Tetragonal Cu2ZnPbS4 from first principles

This crystal was modelled from Cu2ZnSnS4 (I-4) by replacing Sn by Pb, then relaxing it anew from a structure of space group I-42m.

The geometry is from r2SCAN (VASP, 500 eV cutoff) under symmetry constraints. Values from PBEsol (GPAW), the machine-learned potential PET-OMAD-S and LDA (VASP) follow a separate relaxation.

Computing times, on virtual CPUs of a shared server
Method | k-points | One run
r2SCAN (VASP) | 9×9×9 | not given
r2SCAN (GPAW) | 9×9×9 | 6.6 min on 8 CPUs
PBEsol (GPAW) | 9×9×9 | 2 min on 6 CPUs
LDA (VASP) | 9×9×9 | not given
r2SCAN+D3(BJ) (GPAW) | 9×9×9 | 5.8 min on 8 CPUs
PET-OMAD-S | n/a | under 1 s on 1 CPU
One run is the wall time to compute the 8-atom cell from scratch, at fixed geometry with those k-points, plus any analysis of its bands, orbitals and charges, which differs between methods.

The density of states is a broadened average over interpolated bands, and can be 20% or more from the value at the Fermi level itself. The formation energy's elemental references include the S8 molecule.

data_Cu2ZnPbS4
_symmetry_space_group_name_H-M 'I-42m'
_symmetry_Int_Tables_number 121
_cell_length_a 5.507
_cell_length_b 5.507
_cell_length_c 10.885
_cell_angle_alpha 90
_cell_angle_beta 90
_cell_angle_gamma 90
loop_
_atom_site_label
_atom_site_fract_x
_atom_site_fract_y
_atom_site_fract_z
S1 0.2707 0.2707 0.3609
Cu1 0 0.5 0.25
Zn1 0 0 0
Pb1 0 0 0.5

Property | r2SCAN | PBEsol | PET-OMAD-S | LDA
Formation energy (eV/atom) | −0.482 | −0.392 | −0.384 | −0.458
Volume per atom (Å³) | 20.63 | 20.24 | 20.12 | 19.61
Bulk modulus (GPa) | n/a | n/a | 69 | n/a
Density of states at E_F (states/eV per atom) | 0.24 | 0.26 | n/a | 0.25

It has no band gap in r2SCAN, and the states at the Fermi level are mainly Cu d and S p.

At 0 K, PET-OMAD-S finds no imaginary vibration in a supercell of 64 atoms.